Computed properties of Na2AgF4 (Cmmm)

Na2AgF4 was built from Li2AgF4 (P2/c) by replacing Li by Na.

How was it computed?
We optimised the atoms and lattice with plane-wave PBE, keeping the symmetry. For comparison we relaxed it with the machine-learned potential SevenNet-0.

Computing times, on virtual CPUs of a shared Intel Xeon (Granite Rapids) server
Method | k-points | One run
PBE | 7×7×11 | 56 s on 1 CPU
r2SCAN | 7×7×11 | 82 s on 1 CPU
SevenNet-0 | n/a | under 1 s on 1 CPU
One run is the wall time to compute the 7-atom cell from scratch, at fixed geometry with those k-points, plus any analysis of its bands, orbitals and charges, which differs between methods.

A machine-learned potential finds that this structure, once disturbed, distorts and gains at least 69 meV per atom. The density of states is a broadened average over interpolated bands, and can be 20% or more from the value at the Fermi level itself. A review of the runs doubts the density of states, as the average over energy may be far from the value at the Fermi level itself, and can even change the other way.

Where are the atoms?
data_Na2AgF4
_symmetry_space_group_name_H-M 'Cmmm'
_symmetry_Int_Tables_number 65
_cell_length_a 6.261
_cell_length_b 9.854
_cell_length_c 3.66
_cell_angle_alpha 90
_cell_angle_beta 90
_cell_angle_gamma 90
loop_
_atom_site_label
_atom_site_fract_x
_atom_site_fract_y
_atom_site_fract_z
Na1 0 0.1641 0
F1 0 0.2905 0.5
F2 0.2501 0 0
Ag1 0 0.5 0.5

What does the calculation predict?
Formation energy (eV/atom): PBE gives −1.967, SevenNet-0 gives −1.990
Volume per atom (Å³): PBE gives 16.13, SevenNet-0 gives 16.26
Density of states at E_F (states/eV per atom): PBE gives 0.69

It has no band gap in PBE, and the states at the Fermi level are mainly Ag d and F p.

What is known of its stability?
At 0 K, SevenNet-0 finds it unstable, with imaginary vibration at the zone centre (down to 96i cm⁻¹).